Computed properties of Fe4Co8InGa3 (Pm-3m)

Fe4Co8InGa3 was modelled from FeCo2Ga (Fm-3m) by replacing 25% of the Ga by In in an ordered pattern.

VASP relaxed the cell in r2SCAN, with PBE PAW potentials (Fe, Co, Ga_d, In_d), a 450 eV cutoff, Gaussian smearing of 0.1 eV. A copy was also relaxed with PBEsol (Quantum ESPRESSO) and the machine-learned potential PET-OMat-S.

Computing times, on virtual CPUs of a shared AMD EPYC server
Method | k-points | One run
r2SCAN (VASP) | 5×5×5 | not given
PBEsol (Quantum ESPRESSO) | 5×5×5 | 3.9 min on 8 CPUs
OFR2 (VASP) | 5×5×5 | not given
PET-OMat-S | n/a | under 1 s on 1 CPU
PBEsol+DMFT (w2dynamics) | 6×6×6 | not given
One run is the wall time to compute the 16-atom cell from scratch, at fixed geometry with those k-points, plus any analysis of its bands, orbitals and charges, which differs between methods. DMFT's k-points and times are for primitive cells, which can have fewer atoms, and one run covers its bands and all the iterations of its loop.

The spins were started parallel, and another order may lie lower.

Method | Formation energy (eV/atom) | Spin moment per atom (μB) | Volume per atom (Å³) | Bulk modulus (GPa)
r2SCAN | −0.193 | 1.31 | 11.82 | n/a
PBEsol | −0.140 | 1.26 | 11.54 | n/a
PET-OMat-S | −0.143 | n/a | 12.10 | 181

It has no band gap in r2SCAN, and the states at the Fermi level are mainly Co d. Dynamical mean-field theory (PBEsol+DMFT in w2dynamics; U = 7.3 eV and J = 0.88 eV on Co d; U = 6.6 eV and J = 0.82 eV on Fe d) describes the paramagnet at 600 K. Such results depend on U and J. The paramagnet is a bad metal, in which d electrons of Fe scatter too strongly to form quasiparticles, so it has no mass enhancement. It has unscreened d moments of up to 2.6 μB.

At 0 K, PET-OMat-S finds no imaginary vibration at the zone centre. Its r2SCAN energy of mixing from FeCo2Ga and FeCo2In in the Fm-3m structure is +12 meV/atom.

data_Fe4Co8InGa3
_symmetry_space_group_name_H-M 'Pm-3m'
_symmetry_Int_Tables_number 221
_cell_length_a 5.74
_cell_length_b 5.74
_cell_length_c 5.74
_cell_angle_alpha 90
_cell_angle_beta 90
_cell_angle_gamma 90
loop_
_atom_site_label
_atom_site_fract_x
_atom_site_fract_y
_atom_site_fract_z
Fe1 0 0 0
Fe2 0 0.5 0.5
Co1 0.2435 0.2435 0.2435
In1 0.5 0.5 0.5
Ga1 0 0 0.5